Trigonal La2IrAg from first principles

The starting structure is a calculated one from the Alexandria database (agm003191065).

Method
We optimised the atoms and lattice with plane-wave r2SCAN in our DFT code, keeping the symmetry. We then ran the hybrid HSE06 (our DFT code) on the result. For comparison we relaxed it with PBEsol (our DFT code) and the machine-learned potential SevenNet-0.

Computing times, on virtual CPUs of a shared AMD EPYC server
Method | k-points | One run
r2SCAN (our DFT code) | 10×10×10 | 51 s on 1 CPU
r2SCAN (VASP) | 10×10×10 | not given
PBEsol (our DFT code) | 10×10×10 | 28 s on 1 CPU
r2SCAN+SOC (our DFT code) | 10×10×10 | 57 s on 2 CPUs
HSE06 (our DFT code) | 10×10×10 | 45 s on 12 CPUs
SevenNet-0 | n/a | under 1 s on 1 CPU
One run is the wall time to compute the 4-atom cell from scratch, at fixed geometry with those k-points, plus any analysis of its bands, orbitals and charges, which differs between methods.

The Fermi velocity is from interpolated bands, which at times puts it 10 to 20% too low. HSE06 tends to make a metal's bands too wide and its moments too large, so a GGA is often nearer to measurement. The density of states is a broadened average over interpolated bands, and can be 20% or more from the value at the Fermi level itself.

Structure
The crystal is trigonal, R-3m (No. 166, hexagonal axes), with a = 4.250 Å, c = 22.213 Å. Its sites are Ag 3b (0, 0, 1/2); La 6c (0, 0, 0.2643); Ir 3a (0, 0, 0).

Stability
At 0 K, PBEsol finds no imaginary vibration at the zone centre.

Properties
Property | r2SCAN | HSE06 | PBEsol | SevenNet-0
Formation energy (eV/atom) | −0.556 | n/a | −0.416 | −0.472
Volume per atom (Å³) | 28.96 | n/a | 27.68 | 29.36
Bulk modulus (GPa) | n/a | n/a | 56 | 58
Density of states at E_F (states/eV per atom) | 0.39 | 0.31 | 0.41 | n/a
Shear modulus (GPa) | n/a | n/a | 21 | 14
Debye temperature from elasticity (K) | n/a | n/a | 172 | 140
Highest phonon at Γ (cm⁻¹) | n/a | n/a | 138 | 129
Mean Fermi velocity (10⁵ m/s) | 4.0 | 4.7 | 4.1 | n/a

It has no band gap in r2SCAN. It has none in HSE06 either. With 14×14×14 k-points in place of 10×10×10, r2SCAN gives a density of states at E_F of 0.43 states/eV per atom.